Relaxed structures: TiSi2

The amount of Nb in TiSi2 was varied, by putting it in place of one Ti atom in cells of 36, 24 and 12 atoms. In each cell the atoms and the lattice relaxed.

TiSi2 (Fddd), relaxed in RPBE (GPAW):
{"group": "Fddd", "origin": 2, "cell": {"a": 4.841, "b": 8.329, "c": 8.614}, "sites": [["Si", "16f", 0.125, 0.2876, 0.125], ["Ti", "8b", 0.125, 0.125, 0.625]]}

Nb substituting for Ti in TiSi2 (Fddd), 8.33% Nb, relaxed in r2SCAN (VASP):
{"group": "C222", "cell": {"a": 8.532, "b": 14.369, "c": 8.241}, "sites": [["Nb", "2c", 0, 0.5, 0.5], ["Si", "4i", 0, 0, 0.3376], ["Si", "4j", 0, 0.5, 0.1615], ["Si", "4k", 0.25, 0.25, 0.0879], ["Si", "4k", 0.25, 0.25, 0.4132], ["Si", "8l", 0, 0.1664, 0.1614], ["Si", "8l", 0.0002, 0.332, 0.3367], ["Si", "8l", 0.2483, 0.0847, 0.5912], ["Si", "8l", 0.2497, 0.0834, 0.9124], ["Ti", "2a", 0, 0, 0], ["Ti", "4g", 0, 0.3333, 0], ["Ti", "4h", 0, 0.1667, 0.5], ["Ti", "4k", 0.25, 0.25, 0.7509], ["Ti", "8l", 0.2499, 0.4168, 0.2501]]}

Nb substituting for Ti in TiSi2 (Fddd), 8.33% Nb, relaxed in PBEsol (VASP):
{"group": "C222", "cell": {"a": 8.508, "b": 14.305, "c": 8.188}, "sites": [["Nb", "2c", 0, 0.5, 0.5], ["Si", "4i", 0, 0, 0.3361], ["Si", "4j", 0, 0.5, 0.1626], ["Si", "4k", 0.25, 0.25, 0.0866], ["Si", "4k", 0.25, 0.25, 0.4146], ["Si", "8l", 0.0001, 0.1664, 0.1629], ["Si", "8l", 0.0002, 0.332, 0.3353], ["Si", "8l", 0.248, 0.0847, 0.5895], ["Si", "8l", 0.2497, 0.0834, 0.914], ["Ti", "2a", 0, 0, 0], ["Ti", "4g", 0, 0.3333, 0], ["Ti", "4h", 0, 0.1668, 0.5], ["Ti", "4k", 0.25, 0.25, 0.751], ["Ti", "8l", 0.2499, 0.4168, 0.2502]]}

Nb substituting for Ti in TiSi2 (Fddd), 12.5% Nb, relaxed in r2SCAN (VASP):
{"group": "I222", "cell": {"a": 8.244, "b": 8.541, "c": 9.58}, "sites": [["Nb", "2a", 0, 0, 0], ["Si", "4e", 0.1615, 0.5, 0.5], ["Si", "4f", 0.1616, 0.5, 0], ["Si", "8k", 0.0873, 0.2497, 0.375], ["Si", "8k", 0.0912, 0.2516, 0.8728], ["Si", "8k", 0.1628, 0.0003, 0.2517], ["Ti", "2c", 0, 0, 0.5], ["Ti", "4j", 0, 0.5, 0.2505], ["Ti", "8k", 0.2498, 0.2499, 0.1244]]}

Nb substituting for Ti in TiSi2 (Fddd), 12.5% Nb, relaxed in PBEsol (VASP):
{"group": "I222", "cell": {"a": 8.192, "b": 8.518, "c": 9.535}, "sites": [["Nb", "2a", 0, 0, 0], ["Si", "4e", 0.1624, 0.5, 0.5], ["Si", "4f", 0.163, 0.5, 0], ["Si", "8k", 0.0859, 0.2497, 0.375], ["Si", "8k", 0.0896, 0.2519, 0.8727], ["Si", "8k", 0.1642, 0.0001, 0.2517], ["Ti", "2c", 0, 0, 0.5], ["Ti", "4j", 0, 0.5, 0.2506], ["Ti", "8k", 0.2496, 0.2498, 0.1243]]}

Nb substituting for Ti in TiSi2 (Fddd), 25% Nb, relaxed in r2SCAN (VASP):
{"group": "C222", "cell": {"a": 8.26, "b": 8.551, "c": 4.798}, "sites": [["Nb", "2d", 0, 0, 0.5], ["Si", "4e", 0.1635, 0, 0], ["Si", "4f", 0.1604, 0.5, 0.5], ["Si", "8l", 0.0911, 0.2514, 0.2456], ["Ti", "2b", 0, 0.5, 0], ["Ti", "4k", 0.25, 0.25, 0.7482]]}

Nb substituting for Ti in TiSi2 (Fddd), 25% Nb, relaxed in PBEsol (VASP):
{"group": "C222", "cell": {"a": 8.201, "b": 8.535, "c": 4.777}, "sites": [["Nb", "2d", 0, 0, 0.5], ["Si", "4e", 0.165, 0, 0], ["Si", "4f", 0.1615, 0.5, 0.5], ["Si", "8l", 0.0894, 0.2517, 0.2455], ["Ti", "2b", 0, 0.5, 0], ["Ti", "4k", 0.25, 0.25, 0.748]]}

Nb substituting for Ti in TiSi2 (Fddd), 25% Nb, relaxed in RPBE (GPAW):
{"group": "C222", "cell": {"a": 8.345, "b": 8.643, "c": 4.851}, "sites": [["Nb", "2d", 0, 0, 0.5], ["Si", "4e", 0.1633, 0, 0], ["Si", "4f", 0.161, 0.5, 0.5], ["Si", "8l", 0.0906, 0.2513, 0.2461], ["Ti", "2b", 0, 0.5, 0], ["Ti", "4k", 0.25, 0.25, 0.7482]]}
